Magnetic moments of MgCoCu2 (P-42m)

The starting structure is that of Li2MgIr (P-43m), with Ir replaced by Co, and Li replaced by Cu.

Method
VASP relaxed the atoms and the lattice in PBE, with PBE PAW potentials (Mg, Co, Cu), a 520 eV cutoff, Gaussian smearing of 0.1 eV and 5×5×5 k-points along the computed cell's own vectors. The spins are collinear and spin–orbit coupling is left out, so no moment has an orbital part. An atom's moment is the part within a sphere round it, so the atoms' moments needn't add up to the cell's. In a test, such moments on V to Ni lay typically 0.2 to 0.4 μB from measured ordered moments. In a test, a search of spin orders like the one below ended with antiparallel spins for three in four known antiferromagnets, and with parallel ones for seven in eight ferromagnets.

Computing times, on virtual CPUs of a shared Intel Xeon server
Method | k-points | Work | Runs | Total CPU time
PBE (VASP) | 5×5×5 | 1 cell of 16 atoms, relaxed | 15 | 3.8 h
A total includes any relaxation, mostly from another method's geometry, and further runs for band edges, spin states, other properties or references, whose cells and meshes can differ.

The PBE formation energy is against the pure elements, each relaxed by the same method, and has no fitted corrections. In a test on known compounds, such values lay typically 0.05 eV per atom from measured enthalpies, and over 0.18 in one case of ten.

Structure
The crystal is tetragonal (P-42m). Its 16-atom cell in POSCAR format:
MgCoCu2
1.0
7.1895 0 0
0 5.4192 0
0 0 5.4192
Mg Co Cu
4 4 8
Direct
0 0 0
0 0 0.5
0 0.5 0
0.5 0 0
0.2626 0.259 0.741
0.2626 0.741 0.259
0.7374 0.259 0.259
0.7374 0.741 0.741
0.5 0.5 0.5
0.5 0.5 0
0.5 0 0.5
0 0.5 0.5
0.7398 0.7397 0.2603
0.7398 0.2603 0.7397
0.2602 0.7397 0.7397
0.2602 0.2603 0.2603

Spin moments in μB, in the same order of atoms:
PBE: 0.00 0.00 0.00 0.00 1.32 1.32 −1.32 −1.32 0.00 0.00 0.00 0.00 0.02 0.02 −0.02 −0.02

Results
Net spin moment of the 16-atom cell: PBE gives 0.00 μB
Formation energy: PBE gives 0.121 eV/atom
Volume: PBE gives 13.20 Å³ per atom

In PBE the state given has antiparallel spins that cancel, and no gap or one of under 0.1 eV. Its spins started with sizes of 2.5 μB on Co. The crystal was first relaxed from a start with parallel spins, and two other patterns of signs were then tried at that geometry. The lower lay 38 meV per atom of Co below the first state, so it was relaxed in its turn and is the one given. The first had parallel spins, with a net moment of 4.33 μB for this cell. An order that wasn't tried may lie lower. The relaxation kept the symmetry of the atoms and their starting spins. Any distortions of under 0.02 Å were then averaged out. The crystal started in the space group P-43m and ended in P-42m. That change may belong to this one state at 0 K, and need not be seen in a sample.

As the formation energy is positive, the crystal is unstable against its elements in this method.